Crystal record: Mg4ZnTe5 (I-4m2)

Mg4ZnTe5 was modelled from Mg4ZnSe5 (I-4m2; itself made from CdHg4Se5 by substitution) by replacing Se by Te.

How was it computed?
r2SCAN: meta-GGA DFT (VASP), gave the structure
HSE06: hybrid DFT (VASP), at the r2SCAN geometry

Computing times, on virtual CPUs of a shared Intel Xeon server
Method | k-points | One run
r2SCAN (VASP) | 5×5×5 | 4.6 min on 2 CPUs
mBJ (VASP) | 5×5×5 | 3.5 min on 1 CPU
SCAN+rVV10 (VASP) | 5×5×5 | 4.5 min on 4 CPUs
DD-RSH-CAM (VASP) | 3×3×3 | 5.2 min on 2 CPUs
HSE06 (VASP) | 4×4×4 | 4.5 min on 16 CPUs
One run is the wall time to compute the 10-atom cell from scratch, at fixed geometry with those k-points, plus any analysis of its bands, orbitals and charges, which differs between methods. One run of DD-RSH-CAM (VASP) leaves out the run for its permittivity. Semilocal runs correct the energies, forces and stresses of HSE06 (VASP) for a coarse k-mesh, and a single run's time leaves them out.

Spin-orbit coupling is left out of the properties listed below, though the crystal holds Te. For the thermal conductivity, force constants were fitted to randomly displaced supercells, with k-meshes of their own, for the phonons' Boltzmann equation with three-phonon, four-phonon and isotope scattering. The crystal is perfect, ordered and at its 0 K volume, and conduction and scattering by electrons are left out. With r2SCAN or PBEsol, half of about 90 measured crystals came within a fifth and nine in ten within a factor of 2, not counting the softest and most anharmonic, for which no value is given. Where no program gave Born charges under r2SCAN, PBEsol's were used, which in eleven tests changed a value by up to 4%. A random alloy can conduct several times less than an ordered one, and tens of times less if its masses differ widely. A learned potential lacks long-range dipole forces, and is typically 10 to 25% from DFT. The HSE06 k-mesh is coarse, which can put its gap about 0.05 eV off.

Where are the atoms?
data_Mg4ZnTe5
_symmetry_space_group_name_H-M 'I-4m2'
_symmetry_Int_Tables_number 119
_cell_length_a 4.511
_cell_length_b 4.511
_cell_length_c 32.092
_cell_angle_alpha 90
_cell_angle_beta 90
_cell_angle_gamma 90
loop_
_atom_site_label
_atom_site_fract_x
_atom_site_fract_y
_atom_site_fract_z
Mg1 0 0 0.0967
Mg2 0 0 0.3011
Zn1 0 0 0.5
Te1 0 0.5 0.25
Te2 0.5 0 0.1478
Te3 0 0.5 0.0456

What is known of its stability?
At 0 K, PBEsol in the program VASP finds no imaginary vibration at the zone centre.

What does the calculation predict?
Property | r2SCAN | HSE06
Band gap (eV) | 2.51 | 2.85
Formation energy (eV/atom) | −0.949 | n/a
Volume per atom (Å³) | 32.66 | n/a
Mean lattice thermal conductivity at 300 K (W/(m K)) | 10.1 | n/a

In r2SCAN the gap is direct; the valence edge is mainly Te p. PBEsol in the program VASP disagrees on the mean lattice thermal conductivity at 300 K, giving 6.8 W/(m K). Local-orbital PBEsol in the program SIESTA disagrees on the formation energy, giving −0.695 eV/atom.